Computed properties of Pd3AlGa2O6 (C2/m)

Pd3AlGa2O6 was derived from PdGaO2 (R-3m) by replacing 33.3% of the Ga by Al in an ordered pattern.

Method
The geometry is from r2SCAN (our DFT code, 500 eV cutoff) under symmetry constraints. Values from the hybrid HSE06 (our DFT code) and PBEsol (our DFT code) follow a separate relaxation.

Computing times, on virtual CPUs of a shared AMD EPYC server
Method | k-points | One run
r2SCAN (our DFT code) | 7×7×5 | 70 s on 1 CPU
PBEsol (our DFT code) | 7×7×5 | 49 s on 1 CPU
MS-B86bl (VASP) | 7×7×5 | not given
r2SCAN (our DFT code, second run) | 7×7×5 | 61 s on 1 CPU
HSE06 (our DFT code) | 7×7×5 | 78 s on 6 CPUs
RPA@r2SCAN (VASP) | n/a | not given
PBEsol+DMFT (w2dynamics) | 8×8×6 | not given
One run is the wall time to compute the 12-atom cell from scratch, at fixed geometry with those k-points, plus any analysis of its bands, orbitals and charges, which differs between methods. The RPA's time for a cell covers about twenty starts of its program, on the primitive cell and several k-meshes, which count as one run. DMFT's k-points and times are for primitive cells, which can have fewer atoms, and one run covers its bands and all the iterations of its loop.

HSE06 tends to make a metal's bands too wide and its moments too large, so a GGA is often nearer to measurement. The density of states is a broadened average over interpolated bands, and can be 20% or more from the value at the Fermi level itself.

Structure
The crystal is monoclinic (C2/m). Its primitive cell in POSCAR format:
Pd3AlGa2O6
1.0
-0.0001 -5.0162 -0.0003
4.3439 -2.508 -0.0006
-1.4486 0.8363 6.0392
O Al Ga Pd
6 1 2 3
Direct
0.9896 0.1115 0.3351
0.3438 0.4344 0.3351
0.6667 0.789 0.3351
0.3438 0.2218 0.6649
0.6667 0.5443 0.6649
0.9896 0.8989 0.6649
0.6667 0.1667 0.5
0 0.5 0.5
0.3334 0.8333 0.5
0.9945 0.0027 0
0.3388 0.3306 0
0.6667 0.6667 0

Properties
Property | Method and value
Formation energy (eV/atom) | r2SCAN gives −1.694, HSE06 gives −1.618, PBEsol gives −1.547
Volume per atom (Å³) | r2SCAN gives 10.97, HSE06 gives 10.93, PBEsol gives 10.91
Bulk modulus (GPa) | PBEsol gives 193
Density of states within 0.4 eV of E_F (states/eV per atom) | r2SCAN gives 0.14, HSE06 gives 0.08, PBEsol gives 0.17

It has no band gap in r2SCAN, and the states at the Fermi level are mainly Pd d. It has none in HSE06 either. The machine-learned potential MACE-MPA-0 disagrees on the bulk modulus, giving 109 GPa. Dynamical mean-field theory (PBEsol+DMFT in w2dynamics; U = 5.2 eV and J = 0.7 eV on Pd d; a static U of 8 eV on O p) describes the paramagnet at 600 K. Such results depend on U and J, and some true Mott insulators stay metals. The paramagnet is a Fermi liquid. It has a mass enhancement of 1.3 and no large unscreened d moment.

Stability
At 0 K, r2SCAN finds no imaginary vibration at the zone centre. Its r2SCAN energy of mixing from PdGaO2 and PdAlO2 in the R-3m structure is +4 meV/atom. The RPA's numerical error is about 5 meV per atom in a crystal with a clear gap and 15 in one without, or at times three times that, so it doesn't resolve smaller differences. In RPA@r2SCAN (VASP), at the r2SCAN geometry, this crystal's formation energy from the elements is −1.713 eV/atom, and its energy of mixing from PdGaO2 and PdAlO2 in the R-3m structure is −7.2 meV/atom.